Relaxed structures: LiAgPb2Cl6

In LiAgPb2Cl6, every Ag atom was replaced by Na, K or Cu. Each began in the structure of LiAgPb2Cl6, and the atoms and the lattice relaxed within its symmetry.

LiAgPb2Cl6 (R3), relaxed in PBEsol (VASP):
{"group": "R3", "cell": {"a": 6.992, "c": 18.085}, "sites": [["Ag", "3a", 0, 0, 0.4965], ["Cl", "9b", 0.0029, 0.3915, 0.2646], ["Cl", "9b", 0.0263, 0.6272, 0.7621], ["Li", "3a", 0, 0, 0.0013], ["Pb", "3a", 0, 0, 0.2053], ["Pb", "3a", 0, 0, 0.7008]]}

LiAgPb2Cl6 (R3), relaxed in LDA (GPAW):
{"group": "R3", "cell": {"a": 6.91, "c": 17.437}, "sites": [["Ag", "3a", 0, 0, 0.5058], ["Cl", "9b", 0.0626, 0.3352, 0.0698], ["Cl", "9b", 0.0701, 0.7085, 0.5717], ["Li", "3a", 0, 0, 0.9989], ["Pb", "3a", 0, 0, 0.2963], ["Pb", "3a", 0, 0, 0.7904]]}

LiNaPb2Cl6 (R3), relaxed in LDA (GPAW):
{"group": "R3", "cell": {"a": 6.902, "c": 17.735}, "sites": [["Cl", "9b", 0.0023, 0.3928, 0.2642], ["Cl", "9b", 0.0292, 0.6272, 0.7603], ["Li", "3a", 0, 0, 0.0018], ["Na", "3a", 0, 0, 0.4991], ["Pb", "3a", 0, 0, 0.2062], ["Pb", "3a", 0, 0, 0.7035]]}

LiKPb2Cl6 (R3), relaxed in LDA (GPAW):
{"group": "R3", "cell": {"a": 7.101, "c": 18.438}, "sites": [["Cl", "9b", 0.0411, 0.3395, 0.6009], ["Cl", "9b", 0.0662, 0.6834, 0.7625], ["K", "3a", 0, 0, 0.4902], ["Li", "3a", 0, 0, 0.0036], ["Pb", "3a", 0, 0, 0.2056], ["Pb", "3a", 0, 0, 0.6943]]}

LiCuPb2Cl6 (R3), relaxed in LDA (GPAW) (doubtful: it relaxed to a cell whose proportions differ from the given one's by over 8%):
{"group": "R3", "cell": {"a": 6.829, "c": 16.956}, "sites": [["Cl", "9b", 0.0004, 0.4029, 0.2664], ["Cl", "9b", 0.0181, 0.6069, 0.7682], ["Cu", "3a", 0, 0, 0.4454], ["Li", "3a", 0, 0, 0.0035], ["Pb", "3a", 0, 0, 0.2251], ["Pb", "3a", 0, 0, 0.7064]]}

LiKPb2Cl6 (R3), held on the lattice of LiAgPb2Cl6, relaxed in PBEsol (VASP):
{"group": "R3", "cell": {"a": 6.992, "c": 18.082}, "sites": [["Cl", "9b", 0.0153, 0.7328, 0.904], ["Cl", "9b", 0.0169, 0.3885, 0.7347], ["K", "3a", 0, 0, 0.5106], ["Li", "3a", 0, 0, 0.9945], ["Pb", "3a", 0, 0, 0.3056], ["Pb", "3a", 0, 0, 0.7893]]}

LiKPb2Cl6 (R3), held on the lattice of LiAgPb2Cl6, relaxed in LDA (GPAW):
{"group": "R3", "cell": {"a": 6.91, "c": 17.438}, "sites": [["Cl", "9b", 0.0126, 0.734, 0.9029], ["Cl", "9b", 0.0179, 0.3973, 0.7369], ["K", "3a", 0, 0, 0.5126], ["Li", "3a", 0, 0, 0.9951], ["Pb", "3a", 0, 0, 0.304], ["Pb", "3a", 0, 0, 0.7847]]}
